Crystal record: Cr5NiTe6 (P-3m1)

The starting structure is that of CrTe (P6_3/mmc), with 1/6 of the Cr replaced by Ni in one ordered arrangement.

PBE: plane-wave DFT (GPAW), gave the structure
PET-OMat-S: machine-learned potential, relaxed for itself
LDA: plane-wave DFT (VASP), relaxed for itself

Computing times, on virtual CPUs of a shared server
Method | k-points | One run
PBE (GPAW) | 9×9×2 | 6.5 min on 8 CPUs
LDA (VASP) | 9×9×2 | not given
PET-OMat-S | n/a | under 1 s on 1 CPU
One run is the wall time to compute the 12-atom cell from scratch, at fixed geometry with those k-points, plus any analysis of its bands, orbitals and charges, which differs between methods.

The density of states is a broadened average over interpolated bands, and can be 20% or more from the value at the Fermi level itself. Bulk Cr5NiTe6 was computed with parallel spins. At its relaxed geometry under PBE, one antiparallel start ends about 60 meV per magnetic atom higher, and no other order was tried.

The crystal is trigonal, P-3m1 (No. 164), with a = 4.072 Å, c = 18.370 Å. Its sites are Cr 1a (0, 0, 0), 2c (0, 0, 0.1729), 2c (0, 0, 0.3460); Ni 1b (0, 0, 1/2); Te 2d (2/3, 1/3, 0.0862), 2d (1/3, 2/3, 0.2585), 2d (2/3, 1/3, 0.4246).

Property | Method and value
Formation energy (eV/atom) | PBE gives −0.051, PET-OMat-S gives −0.066, LDA gives 0.126
Spin moment per atom (μB) | PBE gives 1.47, LDA gives 1.13
Volume per atom (Å³) | PBE gives 21.98, PET-OMat-S gives 22.20, LDA gives 18.92
Bulk modulus (GPa) | PET-OMat-S gives 49
Density of states within 0.4 eV of E_F (states/eV per atom) | PBE gives 0.59, LDA gives 0.80

It has no band gap in PBE.

At 0 K, PET-OMat-S finds no imaginary vibration in a supercell of 48 atoms.